MgSn2Zn9O12 (P31m)

This crystal was built from MgZn3O4 (P3m1; itself made from ZnO by substitution) by replacing 66.7% of the Mg by Sn in an ordered pattern.

Method
We optimised the atoms and lattice with plane-wave PBEsol in VASP, keeping the symmetry. For comparison we relaxed it with the machine-learned potential MACE-MPA-0.

Computing times, on virtual CPUs of a shared server
Method | k-points | One run
PBEsol (VASP) | 5×5×2 | 3.7 min on 2 CPUs
MACE-MPA-0 | n/a | 1 s on 1 CPU
One run is the wall time to compute the 24-atom cell from scratch, at fixed geometry with those k-points, plus any analysis of its bands, orbitals and charges, which differs between methods.

A machine-learned potential finds that this structure, once disturbed, distorts and gains at least 5 meV per atom.

Structure
data_MgSn2Zn9O12
_symmetry_space_group_name_H-M 'P31m'
_symmetry_Int_Tables_number 157
_cell_length_a 5.688
_cell_length_b 5.688
_cell_length_c 10.973
_cell_angle_alpha 90
_cell_angle_beta 90
_cell_angle_gamma 120
loop_
_atom_site_label
_atom_site_fract_x
_atom_site_fract_y
_atom_site_fract_z
O1 0.3333 0.6667 0.5703
O2 0 0 0.5651
O3 0 0.6734 0.8017
O4 0.3333 0.6667 0.0152
O5 0 0 0.0683
O6 0 0.6808 0.3355
Sn1 0.3333 0.6667 0.2385
Mg1 0 0 0.2573
Zn1 0.3333 0.6667 0.7563
Zn2 0 0 0.7452
Zn3 0 0.6788 0.9839
Zn4 0 0.6654 0.5194

Mg has 4 O at 2.01 to 2.07 Å; Zn has 4 O at 1.96 to 2.05 Å; Sn has 4 O at 2.21 to 2.45 Å.

Stability
At 0 K, MACE-MPA-0 finds it unstable against strain.

Properties
Property | PBEsol | MACE-MPA-0
Formation energy (eV/atom) | −1.460 | −1.534
Volume per atom (Å³) | 12.81 | 13.33

It has no band gap in PBEsol.